Relaxed structures: Cd3ZnS4

One point defect at a time was put into Cd3ZnS4: Cd vacancy (site 1 of 3); Zn interstitial. The perfect cell has 32 atoms. Its lattice was held, and the atoms relaxed.

Cd3ZnS4 (R3m), relaxed in r2SCAN+rVV10:
{"group": "R3m", "cell": {"a": 4.038, "c": 40.029}, "sites": [["Cd", "3a", 0, 0, 0.5025], ["Cd", "3a", 0, 0, 0.7495], ["Cd", "3a", 0, 0, 0.9964], ["S", "3a", 0, 0, 0.1922], ["S", "3a", 0, 0, 0.4396], ["S", "3a", 0, 0, 0.6866], ["S", "3a", 0, 0, 0.9332], ["Zn", "3a", 0, 0, 0.2501]]}

A neutral Cd vacancy (site 1 of 3) in Cd3ZnS4 (R3m), 32-atom cell, spin-polarized, relaxed in r2SCAN:
{"group": "R3m", "cell": {"a": 8.117, "c": 40.171}, "sites": [["Cd", "3a", 0, 0, 0.2504], ["Cd", "3a", 0, 0, 0.4979], ["Cd", "9b", 0.0006, 0.5003, 0.4976], ["Cd", "9b", 0.1672, 0.3343, 0.586], ["Cd", "9b", 0.1696, 0.3393, 0.3351], ["S", "3a", 0, 0, 0.0687], ["S", "3a", 0, 0, 0.3133], ["S", "3a", 0, 0, 0.5611], ["S", "3a", 0, 0, 0.8074], ["S", "9b", 0.0003, 0.5001, 0.066], ["S", "9b", 0.0003, 0.5001, 0.8073], ["S", "9b", 0.0017, 0.5009, 0.5606], ["S", "9b", 0.174, 0.348, 0.6482], ["Zn", "3a", 0, 0, 0.7493], ["Zn", "9b", 0.1674, 0.3348, 0.0821]]}

A neutral Cd vacancy (site 1 of 3) in Cd3ZnS4 (R3m), 32-atom cell, spin-polarized, relaxed in PBEsol:
{"group": "R3m", "cell": {"a": 8.052, "c": 39.801}, "sites": [["Cd", "3a", 0, 0, 0.2506], ["Cd", "3a", 0, 0, 0.498], ["Cd", "9b", 0, 0.5, 0.4975], ["Cd", "9b", 0.167, 0.334, 0.5863], ["Cd", "9b", 0.1708, 0.3417, 0.3351], ["S", "3a", 0, 0, 0.0668], ["S", "3a", 0, 0, 0.3136], ["S", "3a", 0, 0, 0.5615], ["S", "3a", 0, 0, 0.8075], ["S", "9b", 0.0004, 0.5002, 0.0659], ["S", "9b", 0.0019, 0.501, 0.5607], ["S", "9b", 0.1669, 0.3337, 0.1408], ["S", "9b", 0.176, 0.352, 0.6484], ["Zn", "3a", 0, 0, 0.7489], ["Zn", "9b", 0.0048, 0.5024, 0.7484]]}

A neutral Cd vacancy (site 1 of 3) in Cd3ZnS4 (R3m), 32-atom cell, spin-polarized, relaxed in r2SCAN+rVV10:
{"group": "R3m", "cell": {"a": 8.076, "c": 40.029}, "sites": [["Cd", "3a", 0, 0, 0.2504], ["Cd", "3a", 0, 0, 0.4982], ["Cd", "9b", 0.0005, 0.5002, 0.4975], ["Cd", "9b", 0.1675, 0.3349, 0.5865], ["Cd", "9b", 0.1702, 0.3405, 0.335], ["S", "3a", 0, 0, 0.0677], ["S", "3a", 0, 0, 0.3133], ["S", "3a", 0, 0, 0.5615], ["S", "3a", 0, 0, 0.8073], ["S", "9b", 0.0002, 0.5001, 0.0659], ["S", "9b", 0.0022, 0.5011, 0.5605], ["S", "9b", 0.1667, 0.3334, 0.1405], ["S", "9b", 0.1767, 0.3535, 0.6487], ["Zn", "3a", 0, 0, 0.749], ["Zn", "9b", 0.1669, 0.3337, 0.0818]]}

A neutral Zn interstitial in Cd3ZnS4 (R3m), 32-atom cell, spin-polarized, relaxed in r2SCAN:
{"group": "R3m", "cell": {"a": 8.117, "c": 40.171}, "sites": [["Cd", "3a", 0, 0, 0.5032], ["Cd", "3a", 0, 0, 0.7429], ["Cd", "3a", 0, 0, 0.9984], ["Cd", "9b", 0.0002, 0.5001, 0.9976], ["Cd", "9b", 0.0006, 0.5003, 0.7513], ["Cd", "9b", 0.0111, 0.5055, 0.5022], ["S", "3a", 0, 0, 0.0612], ["S", "3a", 0, 0, 0.3101], ["S", "3a", 0, 0, 0.5668], ["S", "3a", 0, 0, 0.8045], ["S", "9b", 0.0014, 0.5007, 0.8142], ["S", "9b", 0.0089, 0.5044, 0.0598], ["S", "9b", 0.1669, 0.3338, 0.6418], ["S", "9b", 0.1733, 0.3466, 0.9017], ["Zn", "3a", 0, 0, 0.2533], ["Zn", "3a", 0, 0, 0.8771], ["Zn", "9b", 0.0057, 0.5028, 0.2511]]}

A neutral Zn interstitial in Cd3ZnS4 (R3m), 32-atom cell, spin-polarized, relaxed in PBEsol:
{"group": "R3m", "cell": {"a": 8.052, "c": 39.801}, "sites": [["Cd", "3a", 0, 0, 0.5031], ["Cd", "3a", 0, 0, 0.7466], ["Cd", "3a", 0, 0, 0.9977], ["Cd", "9b", 0.0008, 0.5004, 0.7503], ["Cd", "9b", 0.1668, 0.3336, 0.8358], ["Cd", "9b", 0.1678, 0.3356, 0.3311], ["S", "3a", 0, 0, 0.0605], ["S", "3a", 0, 0, 0.3109], ["S", "3a", 0, 0, 0.5665], ["S", "3a", 0, 0, 0.8091], ["S", "9b", 0.0039, 0.5019, 0.0602], ["S", "9b", 0.1668, 0.3337, 0.6413], ["S", "9b", 0.1669, 0.3338, 0.1467], ["S", "9b", 0.174, 0.348, 0.901], ["Zn", "3a", 0, 0, 0.2536], ["Zn", "3a", 0, 0, 0.8783], ["Zn", "9b", 0.0047, 0.5023, 0.2503]]}

A neutral Zn interstitial in Cd3ZnS4 (R3m), 32-atom cell, spin-polarized, relaxed in r2SCAN+rVV10:
{"group": "R3m", "cell": {"a": 8.076, "c": 40.029}, "sites": [["Cd", "3a", 0, 0, 0.0033], ["Cd", "3a", 0, 0, 0.2422], ["Cd", "3a", 0, 0, 0.4986], ["Cd", "9b", 0.0001, 0.5001, 0.4976], ["Cd", "9b", 0.0007, 0.5004, 0.2516], ["Cd", "9b", 0.0129, 0.5064, 0.0021], ["S", "3a", 0, 0, 0.0669], ["S", "3a", 0, 0, 0.3038], ["S", "3a", 0, 0, 0.5613], ["S", "3a", 0, 0, 0.81], ["S", "9b", 0.0017, 0.5009, 0.3144], ["S", "9b", 0.0101, 0.505, 0.5597], ["S", "9b", 0.167, 0.3341, 0.1417], ["S", "9b", 0.1732, 0.3464, 0.4017], ["Zn", "3a", 0, 0, 0.377], ["Zn", "3a", 0, 0, 0.7533], ["Zn", "9b", 0.0055, 0.5027, 0.751]]}
